Tetragonal CdVPd2 from first principles

CdVPd2 was derived from MgVPd2 (P4/mmm) by replacing Mg by Cd.

The geometry is from r2SCAN (our DFT code, 500 eV cutoff) under symmetry constraints. Values from the hybrid HSE06 (our DFT code) follow a separate relaxation.

Computing times, on virtual CPUs of a shared AMD EPYC server
Method | k-points | One run
r2SCAN (our DFT code) | 12×12×5 | 21 s on 1 CPU
r2SCAN (VASP) | 12×12×5 | not given
r2SCAN (our DFT code, second run) | 12×12×5 | 33 s on 1 CPU
mBEEF (VASP) | 12×12×5 | not given
HISS (our DFT code) | 10×10×4 | 56 s on 2 CPUs
HSE06 (our DFT code) | 10×10×4 | 55 s on 2 CPUs
One run is the wall time to compute the 4-atom cell from scratch, at fixed geometry with those k-points, plus any analysis of its bands, orbitals and charges, which differs between methods.

The plasma energy is the unscreened one, from the bands' slopes on the Fermi surface, which was sampled on a fine grid of its own, and not on the k-mesh. It is not the plasmon's energy, which is shifted by transitions between bands. Among metals that have been measured, Drude fits to optical data mostly come within 10% of such values for simple and noble metals. They are up to about 40% lower for transition metals and their compounds, and lower still for strongly correlated ones. The mean over directions is a root mean square. The product ρλ of resistivity and mean free path follows from the Fermi surface alone, which was sampled on a fine grid of its own, and not on the k-mesh. It assumes one mean free path λ for all electrons, and gives neither ρ nor λ by itself. The smaller it is, the less resistivity a thin film's or wire's surfaces add. As a guide to real films it is rough: among metals that have been measured, fits to resistivity against thickness match it for some, and are larger for most, at times tenfold. The mean over directions is a harmonic one. HSE06 tends to make a metal's bands too wide and its moments too large, so a GGA is often nearer to measurement.

The crystal is tetragonal (P4/mmm). Its primitive cell in JSON:
{"lattice_angstrom": [[2.8134, 0.0, 0.0], [0.0, 2.8134, 0.0], [0.0, 0.0, 7.7651]], "species": ["Cd", "V", "Pd", "Pd"], "fractional": [[0.0, 0.0, 0.0], [0.0, 0.0, 0.5], [0.5, 0.5, 0.2708], [0.5, 0.5, 0.7292]]}

At 0 K, PBEsol in our DFT code finds an imaginary vibration in a supercell of 576 atoms, which may only come from too few k-points, though HSE06 finds no imaginary vibration at the zone centre.

Property | Method and value
Formation energy (eV/atom) | r2SCAN gives −0.281, HSE06 gives −0.333
Volume per atom (Å³) | r2SCAN gives 15.37, HSE06 gives 15.32
Drude plasma energy (mean over directions), in eV | r2SCAN gives 5.04
Resistivity times mean free path, ρλ (mean over directions), in 10⁻¹⁶ Ω m² | r2SCAN gives 9.84

It has no band gap in r2SCAN, and the states at the Fermi level are mainly V d. It has none in HISS or HSE06 either.